Relaxed structures: Ti3VSi2Ge2

Biaxial strain was applied to Ti3VSi2Ge2 in the (001) plane. Positive strain is tensile. Indices refer to the conventional cell of the ordered crystal (Pmmm). The atoms and the rest of the lattice relaxed, so that the only stress is the imposed one.

Ti3VSi2Ge2 (Pmmm), -1.6% biaxial strain in the (001) plane, relaxed in r2SCAN:
{"group": "Pmmm", "cell": {"a": 3.522, "b": 4.367, "c": 7.585}, "sites": [["Ge", "2r", 0, 0.5, 0.2527], ["Si", "2s", 0.5, 0, 0.2565], ["Ti", "1a", 0, 0, 0], ["Ti", "1f", 0.5, 0.5, 0], ["Ti", "1h", 0.5, 0.5, 0.5], ["V", "1c", 0, 0, 0.5]]}

Ti3VSi2Ge2 (Pmmm), -1.6% biaxial strain in the (001) plane, relaxed in PBE:
{"group": "Pmmm", "cell": {"a": 3.532, "b": 4.399, "c": 7.635}, "sites": [["Ge", "2r", 0, 0.5, 0.2527], ["Si", "2s", 0.5, 0, 0.2564], ["Ti", "1a", 0, 0, 0], ["Ti", "1f", 0.5, 0.5, 0], ["Ti", "1h", 0.5, 0.5, 0.5], ["V", "1c", 0, 0, 0.5]]}

Ti3VSi2Ge2 (Pmmm), -0.8% biaxial strain in the (001) plane, relaxed in r2SCAN:
{"group": "Pmmm", "cell": {"a": 3.551, "b": 4.402, "c": 7.521}, "sites": [["Ge", "2r", 0, 0.5, 0.2526], ["Si", "2s", 0.5, 0, 0.2564], ["Ti", "1a", 0, 0, 0], ["Ti", "1f", 0.5, 0.5, 0], ["Ti", "1h", 0.5, 0.5, 0.5], ["V", "1c", 0, 0, 0.5]]}

Ti3VSi2Ge2 (Pmmm), -0.8% biaxial strain in the (001) plane, relaxed in PBE:
{"group": "Pmmm", "cell": {"a": 3.561, "b": 4.435, "c": 7.569}, "sites": [["Ge", "2r", 0, 0.5, 0.2526], ["Si", "2s", 0.5, 0, 0.2563], ["Ti", "1a", 0, 0, 0], ["Ti", "1f", 0.5, 0.5, 0], ["Ti", "1h", 0.5, 0.5, 0.5], ["V", "1c", 0, 0, 0.5]]}

Ti3VSi2Ge2 (Pmmm), +0.8% biaxial strain in the (001) plane, relaxed in r2SCAN:
{"group": "Pmmm", "cell": {"a": 3.608, "b": 4.473, "c": 7.404}, "sites": [["Ge", "2r", 0, 0.5, 0.2525], ["Si", "2s", 0.5, 0, 0.2562], ["Ti", "1a", 0, 0, 0], ["Ti", "1f", 0.5, 0.5, 0], ["Ti", "1h", 0.5, 0.5, 0.5], ["V", "1c", 0, 0, 0.5]]}

Ti3VSi2Ge2 (Pmmm), +0.8% biaxial strain in the (001) plane, relaxed in PBE:
{"group": "Pmmm", "cell": {"a": 3.618, "b": 4.507, "c": 7.448}, "sites": [["Ge", "2r", 0, 0.5, 0.2525], ["Si", "2s", 0.5, 0, 0.2561], ["Ti", "1a", 0, 0, 0], ["Ti", "1f", 0.5, 0.5, 0], ["Ti", "1h", 0.5, 0.5, 0.5], ["V", "1c", 0, 0, 0.5]]}

Ti3VSi2Ge2 (Pmmm), +1.6% biaxial strain in the (001) plane, relaxed in r2SCAN:
{"group": "Pmmm", "cell": {"a": 3.637, "b": 4.509, "c": 7.348}, "sites": [["Ge", "2r", 0, 0.5, 0.2524], ["Si", "2s", 0.5, 0, 0.2561], ["Ti", "1a", 0, 0, 0], ["Ti", "1f", 0.5, 0.5, 0], ["Ti", "1h", 0.5, 0.5, 0.5], ["V", "1c", 0, 0, 0.5]]}

Ti3VSi2Ge2 (Pmmm), +1.6% biaxial strain in the (001) plane, relaxed in PBE:
{"group": "Pmmm", "cell": {"a": 3.647, "b": 4.542, "c": 7.39}, "sites": [["Ge", "2r", 0, 0.5, 0.2524], ["Si", "2s", 0.5, 0, 0.2561], ["Ti", "1a", 0, 0, 0], ["Ti", "1f", 0.5, 0.5, 0], ["Ti", "1h", 0.5, 0.5, 0.5], ["V", "1c", 0, 0, 0.5]]}

Ti3VSi2Ge2 (Pmmm), +1.6% biaxial strain in the (001) plane, other dimensions held, relaxed in r2SCAN:
{"group": "Pmmm", "cell": {"a": 3.637, "b": 4.509, "c": 7.461}, "sites": [["Ge", "2r", 0, 0.5, 0.2525], ["Si", "2s", 0.5, 0, 0.2564], ["Ti", "1a", 0, 0, 0], ["Ti", "1f", 0.5, 0.5, 0], ["Ti", "1h", 0.5, 0.5, 0.5], ["V", "1c", 0, 0, 0.5]]}

Ti3VSi2Ge2 (Pmmm), +1.6% biaxial strain in the (001) plane, other dimensions held, relaxed in PBE:
{"group": "Pmmm", "cell": {"a": 3.647, "b": 4.542, "c": 7.507}, "sites": [["Ge", "2r", 0, 0.5, 0.2525], ["Si", "2s", 0.5, 0, 0.2563], ["Ti", "1a", 0, 0, 0], ["Ti", "1f", 0.5, 0.5, 0], ["Ti", "1h", 0.5, 0.5, 0.5], ["V", "1c", 0, 0, 0.5]]}
